Relaxed structures: Ir3Cu2

In Ir3Cu2, one Ir atom in 21 (next to 6 Cu and 6 Ir) was replaced by Mn or Fe. All runs used one cell of 35 atoms, in which the atoms and the lattice relaxed.

Ir3Cu2 (R-3m), relaxed in PBEsol:
{"group": "R-3m", "cell": {"a": 2.674, "c": 31.953}, "sites": [["Cu", "6c", 0, 0, 0.3993], ["Ir", "3a", 0, 0, 0], ["Ir", "6c", 0, 0, 0.2007]]}

Mn substituting for Ir (next to 6 Cu and 6 Ir) in Ir3Cu2 (R-3m), 1 in 21, spin-polarized, relaxed in PBEsol:
{"group": "R-3", "cell": {"a": 7.063, "c": 31.96}, "sites": [["Cu", "6c", 0, 0, 0.3996], ["Cu", "18f", 0.0464, 0.8096, 0.0658], ["Cu", "18f", 0.0474, 0.8086, 0.2675], ["Ir", "6c", 0, 0, 0.2008], ["Ir", "18f", 0.0476, 0.8099, 0.8675], ["Ir", "18f", 0.0482, 0.8099, 0.466], ["Ir", "18f", 0.0502, 0.8114, 0.6665], ["Mn", "3a", 0, 0, 0]]}

Mn substituting for Ir (next to 6 Cu and 6 Ir) in Ir3Cu2 (R-3m), 1 in 21, spin-polarized, relaxed in r2SCAN (doubtful):
{"group": "R-3", "cell": {"a": 7.099, "c": 32.103}, "sites": [["Cu", "6c", 0, 0, 0.3999], ["Cu", "18f", 0.0462, 0.2385, 0.0659], ["Cu", "18f", 0.0462, 0.2387, 0.2674], ["Ir", "6c", 0, 0, 0.2008], ["Ir", "18f", 0.0476, 0.2374, 0.8675], ["Ir", "18f", 0.0487, 0.2385, 0.4661], ["Ir", "18f", 0.0489, 0.2362, 0.6663], ["Mn", "3a", 0, 0, 0]]}

Fe substituting for Ir (next to 6 Cu and 6 Ir) in Ir3Cu2 (R-3m), 1 in 21, spin-polarized, relaxed in PBEsol:
{"group": "R-3", "cell": {"a": 7.058, "c": 31.929}, "sites": [["Cu", "6c", 0, 0, 0.3994], ["Cu", "18f", 0.0461, 0.8108, 0.0655], ["Cu", "18f", 0.0481, 0.8092, 0.2675], ["Fe", "3a", 0, 0, 0], ["Ir", "6c", 0, 0, 0.2008], ["Ir", "18f", 0.0476, 0.8098, 0.8675], ["Ir", "18f", 0.0479, 0.8097, 0.4659], ["Ir", "18f", 0.0511, 0.8109, 0.6665]]}

Fe substituting for Ir (next to 6 Cu and 6 Ir) in Ir3Cu2 (R-3m), 1 in 21, spin-polarized, relaxed in r2SCAN (doubtful):
{"group": "R-3", "cell": {"a": 7.09, "c": 32.078}, "sites": [["Cu", "6c", 0, 0, 0.3996], ["Cu", "18f", 0.046, 0.236, 0.0657], ["Cu", "18f", 0.0474, 0.2388, 0.2675], ["Fe", "3a", 0, 0, 0], ["Ir", "6c", 0, 0, 0.2008], ["Ir", "18f", 0.0476, 0.2376, 0.8675], ["Ir", "18f", 0.0482, 0.2383, 0.466], ["Ir", "18f", 0.0503, 0.2387, 0.6664]]}
